Relaxed structures: FeCo2Rh

The crystal structure of FeCo2Rh was changed from I-4m2 to I4/mmm, Pnma, C2/m or Pmm2. The composition was held, and the atoms and the lattice relaxed within each structure's symmetry.

FeCo2Rh (I-4m2), spin-polarized, relaxed in HSE06 (doubtful):
{"group": "I-4m2", "cell": {"a": 3.808, "c": 7.025}, "sites": [["Co", "2b", 0, 0, 0.5], ["Co", "2c", 0, 0.5, 0.25], ["Fe", "2a", 0, 0, 0], ["Rh", "2d", 0, 0.5, 0.75]]}

FeCo2Rh (I4/mmm), spin-polarized, relaxed in HSE06 (doubtful):
{"group": "I4/mmm", "cell": {"a": 3.646, "c": 7.7}, "sites": [["Co", "4d", 0, 0.5, 0.25], ["Fe", "2a", 0, 0, 0], ["Rh", "2b", 0, 0, 0.5]]}

FeCo2Rh (Pnma), spin-polarized, relaxed in HSE06 (doubtful):
{"group": "Pnma", "cell": {"a": 4.839, "b": 4.285, "c": 9.95}, "sites": [["Co", "4c", 0.0823, 0.25, 0.3184], ["Co", "4c", 0.1074, 0.25, 0.5698], ["Fe", "4c", 0.1433, 0.25, 0.8212], ["Rh", "4c", 0.093, 0.25, 0.0758]]}
